Relaxed structures from a DFT study of interstitial Ar in Al2O3 (R-3c)

They can include metastable forms and reference structures, such as a clean host or a free molecule. Learned potentials proposed many of the starting structures, and made any amorphous part.

A periodic cell (Al76ArO114, charge -1, atomic moments summing to 0.5 μB), relaxed in r2SCAN:
191
Lattice="7.1392 9.6176 4.3319 11.8987 -1.3739 -4.3319 -4.7595 10.9915 -4.3319" pbc="T T T"
O 7.863 8.142 -7.575
O 5.492 9.722 -7.566
O 8.066 11.002 -7.597
Al 7.148 9.627 -6.736
Al 9.529 13.743 -6.594
Al 9.531 10.995 -6.264
Al 7.14 6.876 -6.245
Al 4.769 10.981 -6.249
O 8.798 4.244 -5.419
O 6.223 5.496 -5.416
O 10.946 5.573 -5.421
O 4.033 6.745 -5.401
O 8.775 6.773 -5.404
O 1.656 8.38 -5.439
O 6.407 8.353 -5.404
O 11.164 8.381 -5.419
O 3.847 9.61 -5.4
O 8.601 9.619 -5.423
O 1.664 10.872 -5.414
O 6.422 10.876 -5.419
O 11.179 10.885 -5.406
O 4.075 12.458 -5.403
O 8.811 12.459 -5.37
O 6.219 13.747 -5.391
O 10.995 13.738 -5.347
O 8.775 14.993 -5.338
Al 11.941 4.196 -4.726
Al 7.159 4.124 -4.574
Al 4.756 8.23 -4.556
Al 9.518 8.248 -4.574
Al -0.018 8.271 -4.626
Al 2.442 12.323 -4.566
Al 7.142 12.364 -4.567
Al 11.916 12.361 -4.561
Al 9.519 16.494 -4.545
Al 11.867 1.379 -4.089
Al 4.76 5.47 -4.086
Al 9.534 5.504 -4.078
Al -2.389 9.63 -4.088
Al 2.37 9.599 -4.082
Al 7.129 9.609 -4.093
Al 11.901 9.617 -4.095
Al 4.779 13.74 -4.087
Al 11.902 17.861 -4.068
Al 9.52 13.74 -4.032
O 0.723 7.173 -3.387
O 7.906 2.856 -3.265
O 5.731 4.102 -3.303
O 10.451 4.132 -3.262
O 3.083 5.316 -3.306
O -1.485 8.278 -3.252
O 10.248 9.505 -3.258
O 0.714 9.582 -3.263
O -1.653 11.114 -3.256
O 7.859 11.084 -3.262
O 5.684 12.344 -3.253
O 8.061 -0.006 -3.242
O 10.239 1.242 -3.243
O 7.886 5.387 -3.247
O 5.481 6.951 -3.232
O 10.239 7.001 -3.234
O 3.289 8.212 -3.237
O 8.054 8.244 -3.248
O 12.815 8.257 -3.232
O 5.481 9.484 -3.244
O 3.12 11.083 -3.244
O 12.639 11.099 -3.247
O 0.955 12.375 -3.24
O 10.458 12.354 -3.239
O -1.602 13.618 -3.202
O 3.143 13.62 -3.223
O 7.868 13.622 -3.219
O 12.649 13.623 -3.241
O 5.487 15.228 -3.239
O 10.257 15.224 -3.214
O 15.017 15.23 -3.237
O 8.065 16.488 -3.218
O 12.832 16.49 -3.229
O 10.256 17.751 -3.223
O 12.583 2.808 -3.127
O 12.593 5.461 -3.085
Al 4.807 2.756 -2.416
Al 9.545 2.751 -2.407
Al 2.294 6.838 -2.403
Al -2.376 6.891 -2.399
Al 7.15 6.862 -2.401
Al 0.002 11.029 -2.41
Al 4.764 10.97 -2.407
Al 9.517 10.973 -2.436
Al 14.29 10.991 -2.403
Al 2.405 15.107 -2.385
Al 7.115 15.116 -2.351
Al 11.919 15.11 -2.401
Al 9.52 19.238 -2.396
Al 2.108 4.005 -2.337
Al 11.87 6.915 -2.348
Al -0.007 8.304 -1.97
Al 4.772 0.016 -1.923
Al 7.161 4.098 -1.918
Al 11.891 4.141 -1.933
O 1.056 5.489 -1.946
Al 4.724 8.197 -1.913
Al 9.515 8.24 -1.927
Al 14.279 8.253 -1.906
Al 11.92 12.338 -1.934
Al 2.392 12.369 -1.921
Al 7.119 12.359 -1.931
Al 16.653 12.365 -1.913
Al 0.024 16.499 -1.86
Al 4.765 16.489 -1.913
Al 9.521 16.499 -1.913
O 1.361 2.582 -1.239
O 8.817 12.194 -1.174
O 4.044 1.501 -1.083
O 6.369 2.648 -1.105
O -0.759 3.957 -1.063
O 4.505 3.991 -1.139
O 8.81 4.008 -1.081
O 6.5 5.627 -1.071
O 3.798 6.8 -1.064
O 8.62 6.881 -1.07
O 6.399 8.12 -1.086
O 11.165 8.145 -1.071
O 15.926 8.132 -1.067
O 1.626 8.165 -1.099
O 4.02 9.706 -1.078
O 8.785 9.706 -1.095
O 13.555 9.733 -1.075
O 1.46 11.006 -1.074
O 6.21 10.976 -1.087
O 10.989 10.968 -1.094
O 15.733 10.984 -1.081
O 4.031 12.238 -1.08
O 13.565 12.249 -1.089
O 1.666 13.85 -1.068
O 6.375 13.845 -1.124
O 11.192 13.83 -1.117
O 3.844 15.117 -1.063
O 8.593 15.121 -1.074
O 1.67 16.382 -1.052
O 6.396 16.386 -1.088
O 4.031 17.975 -1.074
O 6.213 19.259 -1.093
O 11.159 5.619 -1.033
O 15.96 5.634 -1.011
O 13.366 6.898 -1.03
Ar 2.478 4.481 -0.374
Al 9.521 13.696 -0.434
Al 2.382 1.366 -0.261
Al 7.127 9.595 -0.251
Al 4.877 5.513 -0.23
Al 9.525 5.49 -0.223
Al 2.362 9.626 -0.243
Al 11.909 9.617 -0.233
Al 16.643 9.606 -0.231
Al 4.78 13.737 -0.246
Al 2.392 17.865 -0.222
Al 4.858 2.755 0.219
Al 7.178 6.87 0.248
Al 9.512 10.949 0.208
Al 4.738 10.968 0.23
Al 14.292 10.996 0.245
Al 11.901 6.862 0.272
Al 2.396 15.115 0.254
Al 2.324 6.935 0.407
Al 7.214 15.129 0.413
O 7.959 13.442 0.772
O 7.846 10.802 1.039
O 10.268 12.438 1.032
O 5.524 4.246 1.134
O 8.076 5.493 1.101
O 5.528 6.774 1.091
O 10.249 6.768 1.101
O 7.877 8.335 1.088
O 3.115 8.395 1.115
O 12.625 8.364 1.092
O 5.668 9.597 1.078
O 10.442 9.618 1.082
O 3.101 10.883 1.084
O 12.637 10.879 1.076
O 5.44 12.45 1.077
O 3.313 13.744 1.091
O 5.512 15 1.109
O 3.349 5.627 1.355
Al 9.526 8.245 1.93
Al 7.046 12.238 1.888
Al 4.767 8.239 1.95
Al 7.141 9.581 2.403
O 8.788 9.488 3.249
O 6.36 11.046 3.235
O 6.226 8.236 3.261

A periodic cell (Al76ArO114, charge +1, atomic moments summing to 0.9 μB), relaxed in r2SCAN:
191
Lattice="7.1392 9.6176 4.3319 11.8987 -1.3739 -4.3319 -4.7595 10.9915 -4.3319" pbc="T T T"
O 7.862 8.139 -7.577
O 5.492 9.734 -7.566
O 8.068 10.99 -7.585
Al 7.139 9.622 -6.73
Al 9.527 13.721 -6.582
Al 7.115 6.883 -6.252
Al 9.516 10.989 -6.253
Al 4.754 10.988 -6.245
O 8.781 4.243 -5.413
O 6.208 5.499 -5.409
O 10.856 5.617 -5.401
O 4.019 6.754 -5.389
O 8.735 6.791 -5.402
O 1.645 8.365 -5.415
O 6.394 8.361 -5.403
O 11.16 8.384 -5.412
O 3.833 9.616 -5.403
O 8.587 9.624 -5.416
O 1.65 10.876 -5.412
O 6.408 10.886 -5.411
O 11.168 10.896 -5.417
O 4.03 12.47 -5.404
O 8.813 12.455 -5.354
O 6.184 13.741 -5.37
O 10.989 13.746 -5.365
O 8.783 15.001 -5.363
Al 7.131 4.115 -4.579
Al 11.669 4.229 -4.6
Al 4.753 8.246 -4.564
Al -0.026 8.263 -4.605
Al 9.504 8.263 -4.574
Al 2.393 12.353 -4.567
Al 7.132 12.361 -4.559
Al 11.909 12.365 -4.561
Al 9.529 16.495 -4.552
Al 4.76 5.485 -4.089
Al 9.438 5.555 -4.081
Al -2.391 9.622 -4.091
Al 2.367 9.629 -4.093
Al 7.124 9.617 -4.086
Al 11.892 9.623 -4.09
Al 4.756 13.736 -4.077
Al 11.902 17.872 -4.064
Al 11.857 1.356 -4.042
Al 9.522 13.737 -4.024
O 0.723 7.06 -3.353
O 7.873 2.861 -3.254
O 5.702 4.11 -3.272
O 12.642 5.352 -3.304
O -1.47 8.265 -3.253
O 10.241 9.503 -3.261
O -1.652 11.116 -3.251
O 12.634 11.103 -3.254
O -1.652 13.665 -3.251
O 8.061 -0.006 -3.243
O 10.219 1.258 -3.234
O 10.399 4.157 -3.247
O 3.09 5.34 -3.238
O 7.839 5.398 -3.239
O 5.456 6.97 -3.216
O 10.237 6.992 -3.241
O 3.295 8.249 -3.24
O 8.047 8.247 -3.242
O 12.827 8.244 -3.249
O 0.721 9.531 -3.242
O 5.477 9.499 -3.239
O 3.106 11.102 -3.239
O 7.855 11.094 -3.248
O 0.928 12.376 -3.249
O 5.676 12.359 -3.234
O 10.45 12.36 -3.231
O 3.112 13.629 -3.238
O 7.862 13.625 -3.228
O 12.639 13.627 -3.242
O 5.483 15.225 -3.248
O 10.252 15.23 -3.224
O 15.002 15.232 -3.246
O 8.062 16.491 -3.247
O 12.821 16.493 -3.233
O 10.247 17.755 -3.232
O 12.527 2.753 -3.04
Al 2.357 6.906 -2.463
Al 4.868 2.698 -2.423
Al 9.503 2.746 -2.388
Al -2.403 6.898 -2.409
Al 7.124 6.883 -2.394
Al 11.895 6.869 -2.408
Al -0.001 11.018 -2.406
Al 4.755 10.987 -2.399
Al 9.514 10.976 -2.43
Al 14.283 11.004 -2.407
Al 2.38 15.114 -2.403
Al 7.126 15.122 -2.41
Al 11.908 15.111 -2.402
Al 9.518 19.239 -2.402
Al 2.496 3.847 -2.23
Al 4.764 -0.017 -1.935
Al 7.152 4.126 -1.927
Al 11.889 4.086 -1.889
Al 4.74 8.24 -1.913
Al 9.519 8.234 -1.928
Al -0.012 8.3 -1.926
Al 14.293 8.264 -1.906
Al 11.905 12.345 -1.929
Al 2.386 12.381 -1.923
Al 7.124 12.354 -1.926
Al 16.658 12.366 -1.921
Al 0.018 16.514 -1.869
Al 4.754 16.483 -1.926
Al 9.519 16.505 -1.923
O 0.998 5.9 -1.643
O 1.489 2.614 -1.21
O 4.157 3.951 -1.174
O 4.05 1.467 -1.087
O 6.268 2.723 -1.093
O 8.788 4.015 -1.082
O 6.421 5.611 -1.08
O 11.178 5.598 -1.097
O 8.595 6.869 -1.08
O 13.369 6.855 -1.104
O 6.387 8.125 -1.072
O 11.177 8.118 -1.09
O 15.939 8.147 -1.061
O 1.664 8.177 -1.054
O 4.028 9.725 -1.071
O 8.783 9.707 -1.094
O 13.56 9.729 -1.085
O 10.986 10.949 -1.116
O 1.451 11.02 -1.082
O 6.212 10.986 -1.076
O 15.742 10.995 -1.079
O 8.795 12.221 -1.125
O 13.551 12.246 -1.086
O 4.033 12.254 -1.074
O 11.175 13.847 -1.103
O 1.653 13.862 -1.082
O 6.411 13.85 -1.075
O 3.842 15.115 -1.072
O 8.593 15.12 -1.096
O 1.661 16.383 -1.074
O 6.402 16.373 -1.093
O 4.032 17.967 -1.083
O 6.212 19.238 -1.094
O -0.722 3.999 -1.039
O 15.957 5.639 -1.03
O 3.743 6.811 -1.04
Ar 2.11 4.749 -0.354
Al 9.509 13.72 -0.383
Al 11.913 9.6 -0.251
Al 2.389 1.341 -0.248
Al 4.822 5.488 -0.218
Al 9.521 5.493 -0.24
Al 7.132 9.61 -0.239
Al 16.656 9.618 -0.229
Al 2.377 9.686 -0.241
Al 4.761 13.742 -0.237
Al 2.389 17.868 -0.231
Al 4.778 2.734 0.224
Al 11.9 6.863 0.237
Al 9.527 10.925 0.192
Al 4.768 10.997 0.249
Al 14.299 10.983 0.235
Al 2.385 15.117 0.245
Al 7.147 15.101 0.235
Al 7.157 6.873 0.252
Al 2.448 7.042 0.381
O 10.367 12.375 0.956
O 8.104 13.636 0.998
O 5.483 4.236 1.078
O 8.061 5.491 1.087
O 5.51 6.779 1.09
O 10.249 6.75 1.075
O 7.874 8.349 1.083
O 12.635 8.34 1.075
O 3.162 8.444 1.132
O 5.692 9.629 1.096
O 10.451 9.594 1.071
O 12.66 10.844 1.073
O 3.112 10.908 1.082
O 7.875 10.852 1.054
O 5.496 12.483 1.094
O 3.314 13.751 1.089
O 5.517 15.011 1.114
O 3.356 5.617 1.284
Al 9.523 8.231 1.921
Al 7.138 12.322 1.917
Al 4.805 8.266 1.97
Al 7.158 9.617 2.409
O 8.796 9.484 3.249
O 6.234 8.254 3.262
O 6.411 11.102 3.26

A periodic cell (Al76ArO114, charge +3, atomic moments summing to 0.9 μB), relaxed in r2SCAN:
191
Lattice="7.1392 9.6176 4.3319 11.8987 -1.3739 -4.3319 -4.7595 10.9915 -4.3319" pbc="T T T"
O 7.855 8.148 -7.615
O 5.491 9.716 -7.578
O 8.064 10.993 -7.584
Al 7.155 9.622 -6.75
Al 7.09 6.904 -6.309
Al 9.525 11.006 -6.26
Al 4.763 10.858 -6.238
O 8.747 4.3 -5.486
O 10.931 5.565 -5.481
O 8.767 6.889 -5.513
O 6.226 5.508 -5.435
O 4.038 6.744 -5.419
O 1.625 8.311 -5.39
O 6.404 8.362 -5.425
O 11.17 8.385 -5.415
O 3.811 9.561 -5.411
O 8.589 9.653 -5.422
O 1.623 10.846 -5.402
O 6.406 10.859 -5.405
O 11.175 10.889 -5.413
O 8.821 12.457 -5.352
O 6.13 13.661 -5.361
O 11.004 13.743 -5.42
O 8.861 15.011 -5.376
O 3.984 12.304 -5.298
Al 7.109 4.119 -4.599
Al 4.764 8.219 -4.577
Al -0.043 8.282 -4.612
Al 9.528 8.358 -4.587
Al 11.914 12.369 -4.576
Al 9.547 16.517 -4.557
Al 2.324 12.311 -4.525
Al 7.149 12.305 -4.541
Al 9.353 5.771 -4.287
Al 11.9 1.384 -4.076
Al 4.781 5.497 -4.113
Al 2.377 9.595 -4.087
Al 7.128 9.606 -4.092
Al 11.917 9.64 -4.09
Al -2.396 9.651 -4.121
Al 9.547 13.727 -4.065
Al 11.899 17.862 -4.101
Al 4.749 13.704 -3.979
Ar 10.173 3.885 -3.463
O 12.249 4.621 -3.403
O 5.691 4.119 -3.257
O 3.127 5.367 -3.286
O 7.876 5.393 -3.292
O 5.504 6.976 -3.262
O 10.262 6.97 -3.283
O 3.318 8.231 -3.268
O 8.075 8.235 -3.264
O -1.45 8.267 -3.302
O 0.717 9.48 -3.257
O 5.49 9.497 -3.25
O -1.652 11.108 -3.253
O 12.636 11.114 -3.252
O -1.634 13.624 -3.251
O 7.863 13.624 -3.267
O 12.639 13.63 -3.258
O 5.495 15.216 -3.265
O 14.998 15.245 -3.294
O 8.06 16.478 -3.262
O 12.815 16.488 -3.269
O 8.051 -0.014 -3.234
O 10.214 1.239 -3.211
O 7.809 2.799 -3.214
O 12.953 5.778 -3.213
O 12.828 8.277 -3.233
O 10.255 9.51 -3.245
O 3.08 11.067 -3.215
O 7.868 11.087 -3.231
O 5.685 12.338 -3.212
O 0.913 12.36 -3.243
O 10.455 12.365 -3.233
O 3.1 13.606 -3.224
O 10.255 15.224 -3.239
O 10.246 17.747 -3.239
O 0.689 6.849 -3.14
O 12.632 2.645 -2.965
Al -2.415 6.933 -2.513
Al 2.459 6.869 -2.453
Al 7.148 15.108 -2.468
Al 4.77 2.733 -2.412
Al 14.364 2.731 -2.385
Al 7.137 6.866 -2.407
Al -0.009 11.01 -2.41
Al 4.747 10.967 -2.395
Al 9.526 10.998 -2.4
Al 14.269 10.986 -2.413
Al 2.377 15.107 -2.409
Al 11.906 15.108 -2.422
Al 9.498 19.226 -2.4
Al 11.869 6.98 -2.331
Al 9.264 2.429 -2.184
Al 16.592 12.342 -1.954
Al 4.744 0.006 -1.93
Al 2.453 4.091 -1.918
Al 7.108 4.105 -1.925
Al 0.017 8.333 -1.927
Al 4.799 8.258 -1.936
Al 9.485 8.259 -1.921
Al 14.296 8.251 -1.92
Al 7.138 12.341 -1.914
Al 2.375 12.353 -1.907
Al 11.906 12.361 -1.935
Al 0.02 16.503 -1.93
Al 4.751 16.493 -1.946
Al 9.537 16.482 -1.928
Al 11.98 3.941 -1.657
Al 0.037 5.532 -1.704
O 11.178 5.527 -1.159
O 1.739 5.621 -1.15
O 4.02 1.493 -1.092
O 6.221 2.719 -1.074
O 1.45 2.781 -1.067
O 8.766 3.927 -1.088
O -0.753 4.019 -1.125
O 4.068 4.005 -1.089
O 6.435 5.597 -1.097
O 15.933 5.617 -1.094
O 8.613 6.844 -1.105
O 3.905 6.859 -1.118
O 6.436 8.126 -1.091
O 11.137 8.123 -1.07
O 15.934 8.138 -1.077
O 1.696 8.151 -1.14
O 4.047 9.721 -1.083
O 8.785 9.741 -1.084
O 13.539 9.729 -1.082
O 1.451 10.989 -1.078
O 6.219 10.986 -1.069
O 10.971 10.997 -1.083
O 15.73 10.998 -1.068
O 4.026 12.235 -1.085
O 13.555 12.25 -1.093
O 8.779 12.279 -1.058
O 6.4 13.848 -1.101
O 11.197 13.844 -1.094
O 1.665 13.851 -1.081
O 3.871 15.112 -1.071
O 8.603 15.094 -1.099
O 1.666 16.375 -1.103
O 6.419 16.379 -1.106
O 4.033 17.978 -1.111
O 6.199 19.249 -1.11
O 13.351 6.914 -1.027
Al 9.519 5.464 -0.263
Al 4.745 13.698 -0.272
Al 9.573 13.744 -0.265
Al 2.381 17.871 -0.277
Al 2.374 1.384 -0.241
Al 4.81 5.475 -0.24
Al 2.395 9.635 -0.243
Al 7.14 9.616 -0.237
Al 11.882 9.624 -0.237
Al 16.648 9.611 -0.227
Al 2.545 6.909 0.133
Al 7.142 15.105 0.061
Al 4.766 2.741 0.236
Al 7.158 6.867 0.237
Al 4.766 10.979 0.242
Al 9.515 10.991 0.241
Al 14.246 10.957 0.227
Al 2.374 15.119 0.223
Al 11.917 6.882 0.279
O 5.497 4.228 1.075
O 3.307 5.498 1.056
O 8.074 5.474 1.065
O 10.256 6.738 1.057
O 5.503 6.755 1.072
O 3.164 8.392 1.057
O 7.875 8.355 1.07
O 12.614 8.36 1.098
O 5.7 9.627 1.089
O 10.431 9.619 1.071
O 3.117 10.895 1.085
O 7.873 10.889 1.088
O 12.61 10.873 1.078
O 5.48 12.489 1.069
O 10.227 12.492 1.085
O 3.323 13.755 1.073
O 7.975 13.836 1.188
O 5.601 15.039 1.158
Al 9.517 8.243 1.902
Al 4.784 8.253 1.92
Al 7.117 12.319 1.931
Al 7.143 9.618 2.41
O 6.218 8.249 3.235
O 8.787 9.521 3.239
O 6.404 11.121 3.264

A periodic cell (Al32ArO48, charge +1, atomic moments summing to 0.9 μB), relaxed in r2SCAN:
81
Lattice="-4.7595 -8.2436 0 -9.5189 0 0 -4.7595 -2.7479 -8.6638" pbc="T T T"
Al -11.912 -4.129 -8.565
Al -14.3 -8.266 -8.439
Al -9.53 -8.278 -8.436
Al -7.187 -4.14 -8.422
O -13.681 -4.164 -7.827
O -10.992 -5.581 -7.678
O -13.378 -9.624 -7.585
O -8.605 -9.646 -7.568
O -15.953 -8.376 -7.58
O -11.175 -8.418 -7.596
O -13.575 -6.762 -7.643
O -8.832 -6.784 -7.586
O -6.286 -5.545 -7.601
O -8.832 -4.249 -7.563
O -11.181 -2.667 -7.58
O -6.478 -2.658 -7.589
Al -11.899 -6.988 -6.818
Al -4.849 -2.745 -6.824
Al -7.221 -6.91 -6.747
Al -9.522 -2.744 -6.722
Al -11.905 -9.676 -6.275
Al -14.465 -5.645 -6.331
Al -16.655 -9.564 -6.223
Al -9.508 -5.494 -6.237
Ar -12.295 -4.457 -6.082
O -5.406 -4.048 -5.473
O -10.254 -9.754 -5.437
O -14.987 -9.741 -5.411
O -12.643 -8.298 -5.353
O -7.929 -8.097 -5.429
O -15.29 -6.957 -5.431
O -10.501 -6.856 -5.427
O -12.93 -6.251 -5.401
O -7.861 -5.605 -5.424
O -8.011 -2.771 -5.409
O -10.124 -3.978 -5.293
O -12.733 -2.464 -5.136
Al -9.541 -8.25 -4.581
Al -7.09 -4.144 -4.587
Al -14.31 -8.269 -4.543
Al -11.717 -3.839 -4.233
Al -7.167 -6.881 -4.095
Al -9.387 -2.725 -4.069
Al -4.728 -2.704 -4.082
Al -11.89 -6.921 -4.015
O -10.964 -8.259 -3.252
O -8.811 -6.964 -3.261
O -11.188 -5.359 -3.258
O -6.38 -5.397 -3.286
O -6.376 -2.877 -3.283
O -6.237 -8.238 -3.249
O -13.557 -7.008 -3.206
O -8.553 -4.136 -3.23
O -3.781 -4.105 -3.24
O -8.776 -1.255 -3.225
O -4.055 -1.227 -3.188
O -11.021 -2.784 -3.076
Al -7.12 -1.395 -2.452
Al -9.51 -5.494 -2.411
Al -4.754 -5.509 -2.413
Al -2.394 -1.326 -2.375
Al -14.284 -8.253 -1.908
Al -9.532 -8.242 -1.922
Al -7.13 -4.146 -1.945
Al -11.92 -4.135 -1.773
O -7.902 -8.356 -1.07
O -12.604 -8.348 -1.122
O -10.266 -6.763 -1.09
O -5.5 -6.778 -1.073
O -12.831 -5.524 -1.059
O -8.062 -5.51 -1.094
O -10.255 -4.261 -1.075
O -5.483 -4.266 -1.115
O -7.875 -2.65 -1.146
O -3.142 -2.643 -1.055
O -10.5 -1.353 -1.087
O -5.69 -1.391 -1.103
Al -7.164 -6.887 -0.262
Al -9.54 -2.737 -0.32
Al -11.902 -6.899 -0.223
Al -4.793 -2.776 -0.246

A periodic cell (Al32ArO48, charge +1, atomic moments summing to 0.9 μB), relaxed in r2SCAN:
81
Lattice="-4.7595 -8.2436 0 -9.5189 0 0 -4.7595 -2.7479 -8.6638" pbc="T T T"
Al -14.266 -8.243 -8.453
Al -9.523 -8.218 -8.453
Al -11.928 -4.119 -8.414
Al -7.134 -4.115 -8.302
O -15.926 -8.344 -7.65
O -11.145 -2.606 -7.652
O -13.351 -9.614 -7.607
O -8.603 -9.619 -7.65
O -11.159 -8.342 -7.58
O -13.556 -6.774 -7.592
O -8.813 -6.71 -7.647
O -10.993 -5.477 -7.599
O -6.206 -5.496 -7.557
O -13.563 -4.268 -7.597
O -8.803 -4.206 -7.585
O -6.404 -2.614 -7.554
Al -11.919 -6.852 -6.772
Al -7.162 -6.86 -6.805
Al -4.728 -2.762 -6.773
Al -9.531 -2.718 -6.748
Al -16.648 -9.614 -6.424
Al -11.901 -9.608 -6.263
Al -14.301 -5.507 -6.255
Al -9.54 -5.449 -6.311
O -7.959 -8.031 -5.641
O -12.781 -2.88 -5.638
O -10.496 -6.785 -5.473
O -15.048 -9.703 -5.435
O -10.212 -9.731 -5.376
O -12.629 -8.133 -5.427
O -15.217 -6.884 -5.416
O -12.664 -5.627 -5.432
O -7.901 -5.602 -5.442
O -10.258 -3.986 -5.432
O -5.547 -4.017 -5.425
O -8.089 -2.731 -5.436
Al -9.629 -8.102 -4.727
Al -14.271 -8.243 -4.57
Al -11.913 -4.154 -4.637
Al -7.228 -4.142 -4.602
Al -11.938 -6.845 -4.109
Al -7.099 -6.827 -4.118
Al -4.958 -2.88 -4.074
Al -9.511 -2.756 -4.097
Ar -3.059 -1.283 -4.004
O -10.994 -8.211 -3.295
O -8.778 -7.091 -3.309
O -13.529 -6.944 -3.253
O -11.168 -5.386 -3.282
O -6.411 -5.367 -3.271
O -8.631 -4.176 -3.283
O -3.823 -4.112 -3.31
O -6.571 -2.898 -3.289
O -8.796 -1.25 -3.266
O -6.126 -8.161 -3.164
O -11.052 -2.894 -3.138
O -4.589 -1.685 -2.687
Al -9.525 -5.523 -2.438
Al -4.758 -5.468 -2.425
Al -7.167 -1.364 -2.43
Al -2.111 -1.406 -2.117
Al -14.222 -8.16 -1.925
Al -9.55 -8.243 -1.896
Al -11.861 -4.132 -1.94
Al -7.17 -4.125 -1.943
O -7.842 -8.378 -1.093
O -12.611 -8.339 -1.116
O -10.238 -6.752 -1.13
O -5.48 -6.715 -1.078
O -12.819 -5.473 -1.122
O -8.055 -5.522 -1.12
O -10.223 -4.251 -1.082
O -5.488 -4.196 -1.137
O -7.88 -2.639 -1.101
O -2.993 -2.647 -1.007
O -10.317 -1.307 -0.97
O -5.747 -1.333 -1.008
Al -11.896 -6.85 -0.316
Al -4.746 -2.732 -0.282
Al -7.127 -6.861 -0.249
Al -9.486 -2.777 -0.226

A periodic cell (Al32ArO48, charge +4), relaxed in HSE06:
81
Lattice="-4.7595 -8.2436 0 -9.5189 0 0 -4.7595 -2.7479 -8.6638" pbc="T T T"
Al -9.492 -8.27 -8.623
Al -11.885 -4.146 -8.381
Al -14.258 -8.271 -8.325
Al -7.107 -4.191 -8.298
O -13.531 -6.799 -7.559
O -10.946 -5.508 -7.636
O -13.514 -4.293 -7.564
O -11.155 -2.658 -7.552
O -6.401 -2.68 -7.558
O -13.32 -9.674 -7.544
O -8.66 -9.57 -7.489
O -15.916 -8.406 -7.521
O -11.032 -8.39 -7.519
O -8.8 -6.92 -7.504
O -6.192 -5.567 -7.548
O -8.777 -4.295 -7.549
Al -11.904 -6.852 -6.797
Al -4.758 -2.844 -6.803
Al -7.085 -6.923 -6.722
Al -9.507 -2.793 -6.674
Al -9.538 -5.464 -6.255
Al -16.577 -9.697 -6.2
Al -11.945 -9.719 -6.196
Al -14.271 -5.584 -6.244
Al -9.532 -8.294 -6.093
O -10.515 -6.849 -5.626
O -5.581 -4.149 -5.474
O -14.965 -9.784 -5.361
O -10.258 -9.826 -5.45
O -12.577 -8.186 -5.382
O -7.854 -8.212 -5.414
O -15.183 -6.95 -5.387
O -7.923 -5.737 -5.362
O -12.632 -5.629 -5.413
O -10.249 -4.032 -5.393
O -12.848 -2.822 -5.422
O -8.068 -2.84 -5.379
Al -7.221 -4.251 -4.558
Al -11.876 -4.154 -4.566
Al -14.219 -8.302 -4.549
Al -4.887 -3.074 -4.28
Al -11.912 -6.83 -4.159
Al -7.07 -6.977 -4.115
Al -9.483 -2.789 -4.05
O -9.777 -7.625 -3.79
O -13.51 -7.027 -3.252
O -3.833 -4.174 -3.277
O -6.376 -2.916 -3.262
Ar -3.926 -1.385 -3.275
O -6.181 -8.314 -3.199
O -6.427 -5.466 -3.249
O -11.135 -5.404 -3.245
O -8.578 -4.177 -3.208
O -11.121 -2.895 -3.195
O -8.714 -1.295 -3.211
O -10.894 -8.04 -3.028
O -8.802 -7.081 -2.935
Al -4.749 -5.553 -2.489
Al -9.549 -5.409 -2.285
Al -7.113 -1.517 -2.339
Al -2.015 -1.462 -2.181
Al -14.144 -8.239 -1.903
Al -11.89 -4.165 -1.908
Al -7.112 -4.202 -1.904
Al -9.48 -8.166 -1.353
O -12.529 -8.372 -1.051
O -5.45 -6.798 -1.093
O -12.793 -5.542 -1.094
O -5.441 -4.267 -1.117
O -7.808 -2.694 -1.065
O -5.614 -1.412 -1.079
O -7.775 -8.438 -0.995
O -8.021 -5.556 -1.026
O -10.234 -4.238 -1.04
O -3.045 -2.678 -1.03
O -10.279 -1.371 -0.977
O -10.251 -6.686 -0.936
Al -11.891 -6.854 -0.168
Al -7.059 -6.919 -0.183
Al -9.451 -2.8 -0.204
Al -4.741 -2.801 -0.226

A periodic cell (Al32ArO48, charge +3, net moment 1 μB), relaxed in HSE06:
81
Lattice="-4.7595 -8.2436 0 -9.5189 0 0 -4.7595 -2.7479 -8.6638" pbc="T T T"
Al -7.143 -4.19 -8.607
Al -9.546 -8.294 -8.393
Al -11.886 -4.153 -8.384
Al -14.328 -8.271 -8.318
O -13.371 -9.642 -7.576
O -8.613 -9.64 -7.572
O -15.982 -8.365 -7.571
O -11.219 -8.393 -7.576
O -13.589 -6.769 -7.575
O -8.826 -6.787 -7.573
O -10.982 -5.535 -7.573
O -13.554 -4.292 -7.631
O -11.224 -2.654 -7.565
O -6.322 -5.435 -7.481
O -8.692 -4.242 -7.495
O -6.482 -2.8 -7.476
Al -4.721 -2.782 -6.791
Al -9.578 -2.741 -6.819
Al -11.919 -6.892 -6.717
Al -7.194 -6.923 -6.72
Al -16.706 -9.598 -6.264
Al -9.597 -5.554 -6.26
Al -14.241 -5.533 -6.259
Al -11.919 -9.563 -6.224
Al -7.138 -4.115 -6.043
O -10.24 -9.733 -5.463
O -15.049 -9.622 -5.486
O -10.3 -3.982 -5.476
O -5.433 -4.014 -5.494
O -8.127 -2.717 -5.46
O -12.664 -8.123 -5.403
O -7.895 -8.125 -5.394
O -10.474 -6.894 -5.388
O -15.238 -6.827 -5.398
O -12.627 -5.637 -5.416
O -7.915 -5.624 -5.448
O -12.797 -2.772 -5.448
Al -9.541 -8.261 -4.562
Al -14.313 -8.153 -4.568
Al -11.914 -4.169 -4.588
Al -9.69 -2.501 -4.279
Al -4.64 -2.745 -4.214
Al -11.927 -6.917 -4.079
Al -7.171 -6.859 -4.063
Ar -8.876 -4.378 -3.45
O -6.793 -3.639 -3.395
O -6.223 -8.275 -3.259
O -3.86 -4.146 -3.273
O -11.183 -2.882 -3.298
O -8.806 -1.305 -3.266
O -4.01 -1.274 -3.277
O -10.997 -8.266 -3.211
O -13.565 -7.028 -3.225
O -8.845 -7.022 -3.199
O -11.246 -5.453 -3.201
O -6.117 -2.525 -3.201
O -6.428 -5.621 -2.955
Al -2.384 -1.402 -2.485
Al -4.716 -5.549 -2.386
Al -7.214 -1.31 -2.327
Al -9.793 -5.83 -2.178
Al -9.523 -8.387 -1.913
Al -14.335 -8.271 -1.911
Al -11.949 -4.158 -1.926
Al -7.084 -4.351 -1.658
O -7.858 -2.759 -1.161
O -12.685 -8.426 -1.056
O -7.869 -8.413 -1.089
O -12.848 -5.55 -1.079
O -10.305 -4.309 -1.059
O -3.143 -2.679 -1.107
O -10.451 -1.461 -1.114
O -10.317 -6.943 -0.968
O -5.514 -6.861 -0.964
O -8.189 -5.585 -1.025
O -5.452 -4.29 -1.034
O -5.682 -1.414 -0.986
Al -9.485 -2.8 -0.279
Al -11.973 -6.93 -0.211
Al -7.198 -6.936 -0.213
Al -4.761 -2.815 -0.221
